Relaxed structures from a DFT study of Cr on Hf's site in HfO2 (P42/nmc)

They can include metastable forms and reference structures, such as a clean host or a free molecule. Learned potentials proposed many of the starting structures, and made any amorphous part.

A periodic cell (CrHf19O40, charge -4, atomic moments summing to 3.4 μB), relaxed in r2SCAN:
60
Lattice="3.5764 7.1528 -5.2019 3.5764 7.1528 5.2019 7.1528 -3.5764 -5.2019" pbc="T T T"
O 9.851 2.717 -8.173
O 8.087 4.564 -7.448
Hf 9.894 4.404 -6.522
Hf 6.277 4.405 -6.45
O 6.203 2.593 -5.598
O 9.42 2.688 -5.622
O 9.709 6.219 -5.61
O 13.183 9.704 -5.543
O 6.263 6.207 -5.287
O 8.137 8.038 -5.119
O 8.019 0.798 -4.854
O 11.5 7.923 -4.866
O 7.857 4.468 -4.801
O 4.46 4.389 -4.736
Hf 8.062 -1.132 -4.051
Hf 4.318 2.403 -4.032
Hf 11.759 6.025 -3.97
Hf 8.112 6.311 -3.969
Hf 8.003 9.777 -3.993
Hf 8.008 2.628 -3.889
Hf 11.63 9.759 -3.934
Hf 4.623 6.153 -3.746
O 9.779 10.281 -3.071
O 6.312 -0.756 -2.986
O 6.112 2.586 -2.986
O 9.837 2.873 -3.007
O 9.867 6.186 -2.955
O 2.689 3.024 -2.871
O 6.232 10.094 -2.872
O 6.431 6.212 -2.675
O 8.275 8.181 -2.522
O 4.356 0.893 -2.387
O 4.437 8.064 -2.448
O 11.523 8.312 -2.285
O 8.054 1.147 -2.221
O 8.006 4.331 -2.242
Cr 6.352 8.168 -2.214
O 4.506 4.779 -2.059
O 7.984 11.867 -2.078
Hf 6.225 0.904 -1.423
Hf 9.832 4.28 -1.349
Hf 2.624 4.478 -1.271
Hf 2.66 0.744 -1.177
Hf 6.322 4.565 -1.19
Hf 9.857 7.867 -1.246
Hf 6.2 11.47 -1.214
O 10.155 6.08 -0.432
O 2.59 2.595 -0.319
O 6.19 2.719 -0.341
O 6.229 9.709 -0.26
O 6.219 6.046 0.117
O 0.781 0.619 0.159
O 8.328 7.797 0.225
O 8.195 4.483 0.319
O 4.129 7.884 0.276
O 4.115 4.498 0.44
Hf 4.581 6.249 1.438
Hf 7.927 6.215 1.416
O 6.271 6.197 2.626
O 4.558 8.073 2.858

A periodic cell (CrHf47O96, charge -4, atomic moments summing to 3.4 μB), relaxed in r2SCAN:
144
Lattice="0 -7.1528 10.4038 7.1528 -10.7293 0 7.1528 10.7293 0" pbc="T T T"
O 0.65 0.785 0.171
O 4.671 0.863 0.165
O 8.116 -6.359 0.331
O 4.42 -6.213 0.306
O 4.586 -2.67 0.328
O 8.078 -2.732 0.321
O 11.488 -2.716 0.327
O 8.04 0.905 0.314
O 4.419 4.448 0.323
O 8.011 4.567 0.3
O 7.941 8.169 0.315
O 11.453 0.945 0.377
Hf 4.527 2.594 1.231
Hf 8.146 -8.235 1.26
Hf 8.123 -4.56 1.328
Hf 8.091 -0.929 1.293
Hf 11.613 -0.911 1.303
Hf 4.558 -0.84 1.257
Hf 8.066 2.725 1.268
Hf 11.638 2.72 1.338
Hf 8.074 6.334 1.314
Hf 11.616 -4.504 1.361
Hf 4.51 -4.447 1.35
Hf 1.046 -0.81 1.419
O 13.421 -0.812 2.224
O 6.267 3.013 2.196
O 6.32 -7.912 2.262
O 9.911 -7.817 2.339
O 6.32 -4.461 2.307
O 2.708 -4.351 2.291
O 9.853 -4.307 2.337
O 6.298 -0.869 2.288
O 9.824 -0.716 2.326
O 9.826 2.95 2.265
O 6.275 6.477 2.277
O 2.848 -0.988 2.447
O 4.669 1.018 2.749
O 7.979 -9.787 2.843
O 4.492 -6.13 2.925
O 4.565 -2.752 2.941
O 8.089 -2.627 2.913
O 11.595 -2.565 2.923
O 8.045 1.089 2.892
O 11.581 1.085 2.938
O 8.049 4.717 2.917
O 8.126 -6.126 2.952
O 11.628 -6.021 2.991
O 0.943 -2.533 2.972
Cr 2.759 0.974 3.076
Hf 6.325 -6.308 3.84
Hf 6.228 -9.847 3.904
Hf 2.68 -6.206 3.919
Hf 6.341 -2.791 3.928
Hf 13.415 -2.686 3.901
Hf 2.787 -2.59 3.928
Hf 6.289 4.453 3.897
Hf 9.884 -6.457 4
Hf 9.854 -2.81 3.972
Hf 6.32 0.784 3.951
Hf 9.81 0.856 3.971
O 5.843 -11.622 4.782
O 5.953 -8.025 4.832
O 6.57 -1.008 4.83
O 6.372 2.658 4.818
O 6.283 -4.576 4.931
O 9.818 -4.626 4.947
O 13.284 -4.475 4.894
O 2.555 -4.342 4.935
O 9.755 -0.958 4.903
O 9.669 2.733 4.853
O 9.853 -8.218 5.013
O 2.642 -1.049 5.206
O 7.609 -9.896 5.534
O 8.026 -6.444 5.489
O 4.257 -6.199 5.526
O 8.102 -2.833 5.536
O 4.603 -2.678 5.512
O 4.834 0.723 5.495
O 8.069 0.867 5.538
O 7.971 4.541 5.495
O 7.717 -13.319 5.573
O 4.226 -9.813 5.581
O 11.608 -6.406 5.551
O 11.46 -2.761 5.55
Hf 11.513 -8.294 6.434
Hf 7.992 2.706 6.442
Hf 8.218 -8.241 6.53
Hf 4.514 -8.015 6.495
Hf 8.072 -4.653 6.484
Hf 11.582 -4.592 6.495
Hf 0.858 -4.391 6.485
Hf 4.47 -4.449 6.534
Hf 8.019 -1.002 6.468
Hf 11.61 -0.945 6.467
Hf 8.152 -11.55 6.577
Hf 4.317 -0.898 6.584
O 6.17 2.745 7.443
O 6.245 -11.544 7.486
O 2.648 -8.003 7.499
O 6.324 -7.971 7.451
O 2.654 -4.486 7.52
O 6.278 -4.484 7.488
O 13.38 -4.42 7.494
O 9.804 -4.303 7.494
O 6.218 -0.917 7.481
O 9.816 -0.772 7.512
O 9.902 -7.924 7.659
O 9.813 -11.742 7.78
O 8.03 -13.461 8.141
O 8.077 -9.815 8.128
O 0.86 -6.255 8.05
O 4.477 -6.265 8.063
O 8.105 -6.159 8.105
O 4.45 -2.763 8.131
O 8.031 -2.535 8.124
O 11.61 -2.543 8.126
O 4.425 0.848 8.087
O 7.987 1.005 8.118
O 4.479 -9.69 8.152
O 11.563 -6.007 8.176
Hf 2.643 -9.801 9.038
Hf 2.662 -6.321 9.001
Hf 13.374 -6.269 9.048
Hf 6.223 -13.448 9.094
Hf 6.251 -9.89 9.115
Hf 6.296 -6.275 9.058
Hf 6.261 -2.632 9.095
Hf 9.815 -2.63 9.101
Hf 6.226 0.917 9.098
Hf 9.838 -9.888 9.211
Hf 9.839 -6.261 9.189
Hf 2.653 -2.725 9.185
O 13.027 -8.042 9.985
O 6.164 -15.206 10.096
O 6.316 -11.674 10.11
O 6.364 -8.077 10.065
O 2.677 -4.606 10.126
O 6.294 -4.446 10.055
O 9.725 -4.401 10.093
O 6.172 -0.859 10.102
O 9.787 -0.797 10.111
O 9.798 -11.685 10.221
O 9.774 -8.068 10.168
O 2.72 -8.031 10.161

A periodic cell (CrHf19O40, charge +2), relaxed in HSE06:
60
Lattice="3.5764 7.1528 -5.2019 3.5764 7.1528 5.2019 7.1528 -3.5764 -5.2019" pbc="T T T"
O 9.938 2.837 -8.02
O 9.97 6.015 -7.968
O 8.003 4.397 -7.6
Hf 6.266 4.406 -6.566
Hf 9.809 4.463 -6.39
O 6.235 6.164 -5.555
O 9.816 2.602 -5.404
O 6.283 2.759 -5.405
O 9.737 6.337 -5.39
O 13.341 9.881 -5.409
O 7.944 0.905 -5.006
O 8.154 4.455 -5.006
O 11.781 7.944 -4.989
O 7.879 8.088 -4.806
Hf 8.107 -0.864 -3.956
Hf 4.459 6.107 -4.005
Hf 7.99 6.223 -3.957
Hf 8.063 9.984 -4.006
Hf 4.505 2.623 -3.852
Hf 8.049 2.68 -3.904
Hf 11.625 9.833 -3.903
Hf 11.474 6.271 -3.801
O 2.641 2.511 -3
O 6.215 5.919 -2.994
O 6.306 10.175 -2.997
O 9.823 2.576 -2.801
O 6.273 2.785 -2.802
O 9.703 6.499 -2.766
O 9.736 9.679 -2.819
O 7.971 0.916 -2.402
O 4.392 4.369 -2.417
O 8.127 4.446 -2.403
O 11.672 8.117 -2.398
O 8.13 11.722 -2.417
O 4.565 0.864 -2.251
O 7.657 8.008 -2.165
O 4.867 8.086 -2.168
Hf 6.266 4.44 -1.417
Hf 2.678 4.531 -1.364
Hf 6.255 11.651 -1.417
Hf 2.684 0.892 -1.302
Cr 6.262 8.046 -1.303
Hf 6.323 0.897 -1.241
Hf 9.774 4.463 -1.242
Hf 9.865 8.051 -1.188
O 2.713 2.773 -0.355
O 6.224 6.652 -0.437
O 6.302 9.441 -0.438
O 6.334 2.633 -0.208
O 9.937 6.176 -0.188
O 4.716 4.602 0.162
O 7.893 4.569 0.213
O 7.807 11.489 0.162
O 1.067 0.849 0.395
O 8.389 8 0.392
O 4.133 8.091 0.391
Hf 8.199 6.243 1.4
Hf 4.439 6.316 1.352
O 6.303 6.427 2.202
O 4.38 8.072 2.951

A periodic cell (CrHf19O40, charge +1, net moment 1 μB), relaxed in HSE06:
60
Lattice="3.5764 7.1528 -5.2019 3.5764 7.1528 5.2019 7.1528 -3.5764 -5.2019" pbc="T T T"
O 9.913 2.828 -8.041
O 9.939 6.05 -8.005
O 8.016 4.414 -7.576
Hf 6.279 4.432 -6.554
Hf 9.865 4.475 -6.424
O 6.256 6.189 -5.544
O 9.828 2.613 -5.43
O 6.276 2.758 -5.432
O 9.765 6.337 -5.42
O 13.354 9.872 -5.429
O 7.945 0.91 -4.982
O 8.16 4.463 -4.982
O 11.767 7.973 -4.965
O 7.914 8.088 -4.841
Hf 4.463 6.149 -3.974
Hf 8.06 9.954 -3.976
Hf 8.092 -0.87 -3.945
Hf 4.492 2.647 -3.866
Hf 8.048 2.687 -3.898
Hf 8.008 6.24 -3.942
Hf 11.628 9.838 -3.903
Hf 11.512 6.274 -3.824
O 2.649 2.544 -2.968
O 6.229 5.947 -3.002
O 6.294 10.151 -3
O 9.829 2.578 -2.824
O 6.268 2.793 -2.825
O 9.74 6.472 -2.805
O 9.763 9.697 -2.84
O 7.979 0.912 -2.374
O 4.397 4.401 -2.384
O 8.124 4.458 -2.374
O 11.66 8.112 -2.375
O 8.126 11.701 -2.387
O 4.551 0.879 -2.263
O 7.739 8.016 -2.164
O 4.789 8.079 -2.166
Hf 2.666 4.515 -1.353
Hf 6.262 4.499 -1.387
Hf 6.264 11.602 -1.384
Hf 2.685 0.9 -1.306
Hf 6.305 0.919 -1.253
Hf 9.796 4.454 -1.251
Cr 6.264 8.05 -1.299
Hf 9.812 8.047 -1.22
O 6.227 6.571 -0.44
O 6.307 9.53 -0.441
O 2.699 2.762 -0.34
O 6.325 2.653 -0.227
O 9.914 6.186 -0.22
O 7.91 4.549 0.238
O 4.682 4.571 0.198
O 7.846 11.533 0.198
O 1.037 0.858 0.361
O 8.362 8.018 0.395
O 4.168 8.086 0.391
Hf 4.453 6.306 1.339
Hf 8.169 6.252 1.375
O 6.301 6.402 2.233
O 4.397 8.062 2.937

A periodic cell (CrHf19O40, net moment 2 μB), relaxed in HSE06:
60
Lattice="3.5764 7.1528 -5.2019 3.5764 7.1528 5.2019 7.1528 -3.5764 -5.2019" pbc="T T T"
O 9.88 2.798 -8.062
O 8.027 4.425 -7.555
Hf 6.293 4.456 -6.536
Hf 9.897 4.466 -6.474
O 9.828 2.617 -5.46
O 6.275 2.746 -5.461
O 6.253 6.213 -5.513
O 9.81 6.313 -5.465
O 13.368 9.854 -5.451
O 7.957 0.894 -4.956
O 4.309 4.423 -4.951
O 8.144 4.467 -4.955
O 11.741 8.002 -4.944
O 7.967 8.067 -4.882
Hf 8.066 -0.882 -3.921
Hf 4.484 2.667 -3.889
Hf 8.047 2.68 -3.898
Hf 4.479 6.201 -3.92
Hf 8.028 6.242 -3.918
Hf 11.565 6.251 -3.884
Hf 11.625 9.833 -3.902
Hf 8.04 9.891 -3.917
O 6.254 5.991 -2.962
O 6.264 10.104 -2.966
O 6.312 -1.063 -2.856
O 2.662 2.592 -2.927
O 9.837 2.585 -2.853
O 6.258 2.779 -2.852
O 9.784 6.426 -2.856
O 9.793 9.715 -2.861
O 11.646 8.09 -2.354
O 4.521 0.88 -2.295
O 7.98 0.913 -2.343
O 4.409 4.435 -2.337
O 8.117 4.451 -2.344
O 8.113 11.656 -2.338
O 4.712 8.043 -2.234
O 7.808 8.049 -2.23
Hf 2.683 0.892 -1.309
Hf 6.273 0.921 -1.268
Hf 9.824 4.437 -1.267
Hf 2.65 4.482 -1.333
Hf 6.263 4.52 -1.34
Cr 6.257 8.044 -1.285
Hf 9.775 8.05 -1.271
Hf 6.261 11.569 -1.341
O 6.267 6.481 -0.371
O 6.265 9.608 -0.373
O 2.696 2.723 -0.312
O 9.868 6.2 -0.266
O 6.309 2.657 -0.249
O 0.978 0.871 0.318
O 4.639 4.516 0.251
O 7.937 4.51 0.257
O 4.235 8.05 0.345
O 8.298 8.04 0.352
Hf 4.46 6.27 1.315
Hf 8.107 6.262 1.316
O 6.283 6.348 2.275
O 4.423 8.058 2.904

A periodic cell (CrHf19O40, charge -1, net moment 3 μB), relaxed in HSE06:
60
Lattice="3.5764 7.1528 -5.2019 3.5764 7.1528 5.2019 7.1528 -3.5764 -5.2019" pbc="T T T"
O 9.87 2.755 -8.065
O 8.055 4.461 -7.497
Hf 10.013 4.472 -6.587
Hf 6.318 4.451 -6.423
O 6.215 2.629 -5.477
O 9.885 2.733 -5.476
O 9.883 6.203 -5.477
O 6.258 6.308 -5.516
O 13.413 9.809 -5.461
O 4.501 4.487 -4.954
O 8.142 0.908 -4.886
O 7.96 4.456 -4.887
O 8.104 8.024 -4.924
O 11.56 8.058 -4.879
Hf 8.114 -0.881 -3.891
Hf 4.444 2.713 -3.927
Hf 8.05 2.683 -3.854
Hf 7.981 6.245 -3.889
Hf 4.479 6.28 -3.928
Hf 11.587 6.266 -3.91
Hf 8.04 9.812 -3.932
Hf 11.624 9.833 -3.872
O 6.219 5.921 -2.994
O 6.301 10.167 -2.993
O 6.317 -0.995 -2.881
O 2.653 2.561 -2.931
O 9.863 2.633 -2.89
O 6.236 2.728 -2.891
O 9.78 6.355 -2.881
O 9.8 9.756 -2.863
O 4.544 0.869 -2.334
O 8.004 0.947 -2.286
O 4.356 4.367 -2.338
O 8.095 4.415 -2.286
O 7.819 8.032 -2.308
O 11.618 8.05 -2.295
O 4.701 8.051 -2.307
O 8.166 11.72 -2.34
Hf 2.687 0.894 -1.422
Hf 6.199 4.467 -1.384
Hf 9.659 8.042 -1.387
Hf 6.321 11.625 -1.382
Hf 6.274 0.901 -1.221
Hf 2.627 4.489 -1.224
Hf 9.824 4.461 -1.221
Cr 6.26 8.044 -0.959
O 2.688 2.632 -0.314
O 6.266 2.707 -0.26
O 6.257 6.191 -0.334
O 9.795 6.312 -0.274
O 6.268 9.898 -0.334
O 4.444 4.452 0.249
O 0.842 0.915 0.279
O 8.118 4.457 0.323
O 4.58 8.05 0.26
O 7.944 8.043 0.258
Hf 4.5 6.227 1.273
Hf 8.087 6.252 1.29
O 6.291 6.376 2.272
O 4.404 8.067 2.871

A periodic cell (CrHf19O40, charge -2, net moment 4 μB), relaxed in HSE06:
60
Lattice="3.5764 7.1528 -5.2019 3.5764 7.1528 5.2019 7.1528 -3.5764 -5.2019" pbc="T T T"
O 9.889 2.711 -8.065
O 8.125 4.509 -7.498
Hf 10.017 4.485 -6.552
Hf 6.38 4.465 -6.446
O 9.677 6.266 -5.557
O 6.204 2.637 -5.51
O 9.648 2.717 -5.522
O 6.214 6.323 -5.493
O 13.293 9.744 -5.474
O 7.998 8.114 -5.047
O 8.031 0.865 -4.862
O 4.502 4.478 -4.941
O 7.878 4.481 -4.846
O 11.308 8.077 -4.806
Hf 8.092 6.353 -3.975
Hf 8.165 -0.939 -3.88
Hf 4.486 2.683 -3.945
Hf 8.103 2.688 -3.867
Hf 4.558 6.247 -3.858
Hf 11.658 6.273 -3.899
Hf 8.151 9.831 -3.89
Hf 11.703 9.863 -3.889
O 6.344 6.011 -2.955
O 6.352 -0.941 -2.913
O 2.712 2.579 -2.89
O 9.905 2.624 -2.892
O 6.244 2.674 -2.909
O 9.829 6.165 -2.895
O 9.916 9.899 -2.861
O 6.351 10.069 -2.95
O 8.142 8.066 -2.533
O 4.561 0.869 -2.418
O 8.098 4.276 -2.255
O 4.425 4.44 -2.313
O 4.66 8.033 -2.307
O 11.638 7.986 -2.3
O 8.194 11.695 -2.33
O 8.069 0.95 -2.248
Hf 2.783 0.888 -1.408
Hf 6.28 4.525 -1.37
Hf 9.788 8.028 -1.365
Hf 6.383 11.599 -1.394
Hf 6.3 0.965 -1.272
Hf 9.872 4.424 -1.266
Hf 2.663 4.473 -1.205
Cr 6.327 8.06 -1.07
O 2.517 2.611 -0.317
O 6.138 2.774 -0.289
O 9.733 6.274 -0.328
O 6.12 6.177 -0.242
O 6.109 9.97 -0.221
O 7.978 8.055 0.201
O 0.702 0.853 0.342
O 4.243 4.473 0.314
O 8.056 4.472 0.305
O 4.212 8.053 0.369
Hf 4.576 6.256 1.312
Hf 8.147 6.269 1.285
O 6.353 6.329 2.313
O 4.499 7.991 2.921

A periodic cell (CrHf19O40, charge -3, net moment 3 μB), relaxed in HSE06:
60
Lattice="3.5764 7.1528 -5.2019 3.5764 7.1528 5.2019 7.1528 -3.5764 -5.2019" pbc="T T T"
O 9.824 2.186 -8.333
O 8.217 4.408 -7.627
Hf 6.321 4.467 -6.484
Hf 9.844 4.714 -6.379
O 9.553 2.752 -5.751
O 13.699 9.724 -5.67
O 6.498 2.674 -5.568
O 6.108 6.233 -5.476
O 9.681 6.494 -5.317
O 8.034 4.616 -4.969
O 11.695 8.069 -4.999
O 8.03 0.814 -4.899
O 4.602 4.298 -4.889
O 7.687 8.047 -4.73
Hf 8.112 2.726 -4.021
Hf 4.486 6.22 -3.992
Hf 11.609 6.273 -3.923
Hf 8.009 9.845 -3.889
Hf 8.081 -0.947 -3.848
Hf 11.559 9.776 -3.814
Hf 4.406 2.605 -3.69
Hf 8.045 6.332 -3.724
O 9.922 2.956 -3.153
O 6.349 2.624 -2.911
O 6.208 6.012 -2.872
O 9.899 5.994 -2.856
O 9.793 10.124 -2.917
O 6.269 -0.74 -2.796
O 2.559 2.71 -2.731
O 6.272 9.756 -2.732
O 4.217 7.807 -2.502
O 8.272 1.09 -2.39
O 8.282 7.995 -2.365
O 11.428 8.025 -2.369
O 8.041 4.406 -2.324
O 8.018 11.734 -2.291
O 4.472 4.24 -2.199
O 4.509 1.136 -2.074
Hf 6.481 0.954 -1.419
Hf 9.904 4.34 -1.437
Hf 2.605 4.492 -1.335
Hf 6.269 4.487 -1.31
Cr 5.597 8.481 -1.272
Hf 2.72 0.928 -1.158
Hf 6.327 11.407 -1.156
Hf 9.779 7.964 -1.095
O 6.164 2.625 -0.222
O 2.641 2.739 -0.159
O 9.843 6.106 -0.233
O 6.363 6.099 -0.074
O 6.385 9.723 0.009
O 8.189 4.264 0.193
O 0.948 0.917 0.252
O 4.313 4.537 0.326
O 4.353 7.996 0.26
O 8.365 7.989 0.53
Hf 8.11 6.064 1.188
Hf 4.688 6.242 1.404
O 6.471 6.216 2.444
O 4.619 7.921 2.857

A periodic cell (CrHf19O40, charge -4, net moment 4 μB), relaxed in HSE06:
60
Lattice="3.5764 7.1528 -5.2019 3.5764 7.1528 5.2019 7.1528 -3.5764 -5.2019" pbc="T T T"
O 9.849 2.714 -8.163
O 8.085 4.556 -7.465
Hf 6.271 4.398 -6.454
Hf 9.896 4.407 -6.529
O 6.201 2.581 -5.583
O 9.43 2.696 -5.61
O 9.695 6.215 -5.595
O 13.186 9.711 -5.528
O 6.265 6.206 -5.286
O 8.132 8.041 -5.123
O 8.021 0.799 -4.867
O 11.496 7.925 -4.885
O 4.455 4.391 -4.755
O 7.857 4.47 -4.821
Hf 8.07 -1.135 -4.047
Hf 4.317 2.399 -4.034
Hf 11.76 6.028 -3.969
Hf 8.117 6.308 -3.97
Hf 7.997 9.777 -3.991
Hf 8.006 2.631 -3.888
Hf 11.623 9.761 -3.936
Hf 4.623 6.152 -3.747
O 9.774 10.272 -3.058
O 6.312 -0.757 -2.972
O 6.11 2.593 -2.967
O 9.839 2.867 -2.995
O 2.691 3.02 -2.864
O 9.864 6.178 -2.934
O 6.239 10.092 -2.868
O 6.431 6.215 -2.68
O 4.437 8.062 -2.455
O 8.277 8.175 -2.526
O 4.358 0.888 -2.393
O 7.996 4.332 -2.261
O 11.521 8.312 -2.298
O 8.061 1.146 -2.235
Cr 6.353 8.161 -2.163
O 4.508 4.776 -2.072
O 7.983 11.866 -2.095
Hf 6.232 0.905 -1.42
Hf 9.826 4.291 -1.349
Hf 2.625 4.484 -1.272
Hf 2.661 0.745 -1.17
Hf 6.319 4.562 -1.197
Hf 9.861 7.861 -1.245
Hf 6.205 11.48 -1.216
O 10.148 6.085 -0.409
O 2.593 2.602 -0.312
O 6.198 2.716 -0.325
O 6.228 9.716 -0.251
O 0.785 0.623 0.149
O 6.221 6.051 0.109
O 8.308 7.792 0.216
O 8.186 4.492 0.299
O 4.146 7.886 0.271
O 4.125 4.503 0.424
Hf 4.584 6.249 1.443
Hf 7.927 6.209 1.422
O 6.274 6.202 2.627
O 4.558 8.073 2.853

A periodic cell (CrHf19O40, charge -4, net moment 2 μB), relaxed in HSE06:
60
Lattice="3.5764 7.1528 -5.2019 3.5764 7.1528 5.2019 7.1528 -3.5764 -5.2019" pbc="T T T"
O 9.849 2.714 -8.163
O 8.085 4.556 -7.464
Hf 6.271 4.398 -6.454
Hf 9.896 4.407 -6.529
O 6.201 2.581 -5.584
O 9.43 2.696 -5.61
O 9.695 6.215 -5.596
O 13.186 9.712 -5.528
O 6.265 6.205 -5.285
O 8.133 8.041 -5.124
O 8.021 0.799 -4.867
O 11.496 7.925 -4.885
O 4.454 4.391 -4.755
O 7.858 4.47 -4.821
Hf 8.07 -1.135 -4.046
Hf 4.317 2.399 -4.034
Hf 11.761 6.028 -3.969
Hf 8.117 6.309 -3.969
Hf 7.997 9.777 -3.991
Hf 8.006 2.632 -3.888
Hf 11.623 9.761 -3.936
Hf 4.623 6.151 -3.746
O 9.773 10.273 -3.059
O 6.312 -0.757 -2.972
O 6.11 2.593 -2.967
O 9.839 2.867 -2.995
O 2.691 3.022 -2.865
O 9.865 6.177 -2.934
O 6.239 10.092 -2.868
O 6.431 6.215 -2.679
O 4.438 8.062 -2.455
O 8.277 8.175 -2.526
O 4.356 0.888 -2.394
O 7.997 4.332 -2.262
O 11.521 8.313 -2.298
O 8.06 1.146 -2.235
Cr 6.353 8.161 -2.162
O 4.508 4.776 -2.072
O 7.983 11.867 -2.095
Hf 6.231 0.905 -1.421
Hf 9.826 4.291 -1.35
Hf 2.624 4.484 -1.273
Hf 2.661 0.744 -1.168
Hf 6.32 4.562 -1.197
Hf 9.861 7.86 -1.245
Hf 6.204 11.481 -1.216
O 10.148 6.085 -0.409
O 2.592 2.602 -0.312
O 6.198 2.716 -0.325
O 6.227 9.717 -0.251
O 0.786 0.622 0.149
O 6.221 6.051 0.109
O 8.308 7.792 0.215
O 8.186 4.492 0.299
O 4.146 7.886 0.271
O 4.124 4.503 0.424
Hf 4.584 6.249 1.443
Hf 7.927 6.209 1.421
O 6.274 6.202 2.628
O 4.56 8.073 2.852

A periodic cell (CrHf19O40, charge -3, net moment 5 μB), relaxed in HSE06:
60
Lattice="3.5764 7.1528 -5.2019 3.5764 7.1528 5.2019 7.1528 -3.5764 -5.2019" pbc="T T T"
O 9.81 2.564 -8.078
O 8.128 4.555 -7.484
Hf 9.954 4.502 -6.533
Hf 6.362 4.448 -6.424
O 6.402 2.619 -5.537
O 9.657 2.746 -5.539
O 6.308 6.311 -5.478
O 9.712 6.271 -5.54
O 13.442 9.696 -5.462
O 8.048 8.134 -5.032
O 4.656 4.426 -4.933
O 8.145 0.862 -4.821
O 7.919 4.5 -4.816
O 11.3 8.066 -4.815
Hf 8.079 -1.01 -3.968
Hf 8.036 6.372 -3.971
Hf 4.389 2.654 -3.908
Hf 8.053 2.682 -3.858
Hf 4.467 6.219 -3.898
Hf 11.607 6.249 -3.894
Hf 11.639 9.831 -3.898
Hf 8.083 9.869 -3.898
O 6.263 10.058 -2.956
O 6.337 -0.744 -2.901
O 6.192 2.656 -2.916
O 9.91 2.702 -2.914
O 6.277 6.039 -2.948
O 9.769 6.093 -2.9
O 9.885 9.975 -2.882
O 2.646 2.624 -2.833
O 4.4 8.011 -2.531
O 8.162 8.09 -2.547
O 4.462 0.914 -2.369
O 4.385 4.426 -2.322
O 11.559 7.962 -2.283
O 8.152 11.679 -2.326
O 8.076 1.105 -2.187
O 8.029 4.246 -2.193
Hf 2.695 0.893 -1.351
Hf 6.193 4.531 -1.386
Hf 6.348 11.559 -1.39
Hf 6.264 0.973 -1.309
Hf 9.842 4.384 -1.307
Cr 6.276 8.043 -1.268
Hf 9.742 8.008 -1.321
Hf 2.596 4.492 -1.218
O 2.602 2.628 -0.286
O 6.194 2.812 -0.266
O 9.931 6.237 -0.33
O 6.312 6.05 -0.087
O 6.18 10.043 -0.094
O 0.862 0.802 0.18
O 4.259 4.515 0.279
O 4.294 8.044 0.293
O 8.205 8.042 0.283
O 8.329 4.446 0.37
Hf 4.577 6.28 1.307
Hf 8.087 6.262 1.304
O 6.32 6.313 2.377
O 4.494 8.021 2.839

A periodic cell (CrHf19O40, charge +2), relaxed in DD-RSH-CAM:
60
Lattice="3.5764 7.1528 -5.2019 3.5764 7.1528 5.2019 7.1528 -3.5764 -5.2019" pbc="T T T"
O 9.938 2.832 -8.024
O 9.972 6.013 -7.969
O 8.003 4.398 -7.596
Hf 6.266 4.406 -6.567
Hf 9.803 4.464 -6.385
O 6.236 6.165 -5.559
O 9.813 2.602 -5.409
O 6.286 2.759 -5.41
O 9.735 6.337 -5.392
O 13.342 9.88 -5.413
O 7.943 0.905 -5.002
O 8.155 4.455 -5.002
O 11.777 7.944 -4.985
O 7.879 8.088 -4.803
Hf 8.108 -0.864 -3.957
Hf 4.459 6.105 -4.007
Hf 7.99 6.223 -3.957
Hf 8.062 9.985 -4.008
Hf 4.506 2.622 -3.851
Hf 8.049 2.68 -3.904
Hf 11.626 9.833 -3.903
Hf 11.472 6.271 -3.799
O 2.641 2.511 -3.003
O 6.216 5.905 -3.004
O 6.306 10.189 -3.006
O 9.823 2.575 -2.805
O 6.273 2.786 -2.806
O 9.701 6.501 -2.767
O 9.736 9.683 -2.822
O 7.971 0.919 -2.397
O 4.392 4.367 -2.415
O 8.127 4.443 -2.398
O 11.671 8.117 -2.394
O 8.13 11.725 -2.414
O 4.564 0.865 -2.246
O 7.64 8.007 -2.16
O 4.885 8.087 -2.162
Hf 6.265 4.435 -1.423
Hf 2.678 4.531 -1.365
Hf 6.256 11.656 -1.422
Hf 2.684 0.892 -1.302
Cr 6.262 8.046 -1.303
Hf 6.323 0.897 -1.24
Hf 9.775 4.463 -1.241
Hf 9.87 8.05 -1.182
O 2.713 2.773 -0.359
O 6.223 6.67 -0.442
O 6.302 9.423 -0.444
O 6.333 2.634 -0.212
O 9.94 6.176 -0.19
O 4.718 4.604 0.163
O 7.897 4.569 0.216
O 7.805 11.487 0.163
O 1.067 0.849 0.398
O 8.403 8 0.402
O 4.12 8.091 0.4
Hf 8.201 6.244 1.403
Hf 4.439 6.316 1.353
O 6.304 6.427 2.199
O 4.381 8.072 2.955

A periodic cell (CrHf19O40, charge +1, net moment 1 μB), relaxed in DD-RSH-CAM:
60
Lattice="3.5764 7.1528 -5.2019 3.5764 7.1528 5.2019 7.1528 -3.5764 -5.2019" pbc="T T T"
O 9.914 2.824 -8.046
O 9.942 6.047 -8.007
O 8.021 4.414 -7.574
Hf 6.285 4.432 -6.554
Hf 9.863 4.474 -6.418
O 6.254 6.19 -5.549
O 9.827 2.615 -5.436
O 6.277 2.758 -5.437
O 9.764 6.337 -5.425
O 13.354 9.868 -5.432
O 7.941 0.909 -4.978
O 8.162 4.463 -4.977
O 11.765 7.974 -4.961
O 7.914 8.089 -4.834
Hf 4.464 6.147 -3.978
Hf 8.061 9.956 -3.979
Hf 8.094 -0.866 -3.946
Hf 4.497 2.645 -3.865
Hf 8.05 2.686 -3.901
Hf 8.008 6.238 -3.947
Hf 11.626 9.839 -3.903
Hf 11.508 6.273 -3.824
O 2.649 2.545 -2.973
O 6.23 5.933 -3.011
O 6.295 10.166 -3.01
O 9.829 2.576 -2.827
O 6.27 2.796 -2.829
O 9.737 6.475 -2.805
O 9.763 9.701 -2.844
O 7.978 0.915 -2.368
O 4.397 4.4 -2.381
O 8.123 4.456 -2.369
O 11.658 8.11 -2.372
O 8.127 11.701 -2.381
O 4.549 0.88 -2.258
O 7.731 8.016 -2.159
O 4.796 8.081 -2.16
Hf 2.663 4.517 -1.35
Hf 6.262 4.497 -1.39
Hf 6.263 11.604 -1.39
Hf 2.687 0.897 -1.304
Hf 6.304 0.921 -1.25
Hf 9.796 4.45 -1.251
Cr 6.263 8.05 -1.3
Hf 9.815 8.05 -1.216
O 6.227 6.58 -0.446
O 6.307 9.522 -0.446
O 2.699 2.759 -0.347
O 6.325 2.657 -0.231
O 9.914 6.187 -0.224
O 4.686 4.573 0.2
O 7.914 4.551 0.241
O 7.842 11.53 0.2
O 1.036 0.86 0.367
O 8.376 8.016 0.405
O 4.153 8.086 0.402
Hf 4.448 6.305 1.339
Hf 8.169 6.252 1.38
O 6.298 6.402 2.228
O 4.4 8.063 2.943
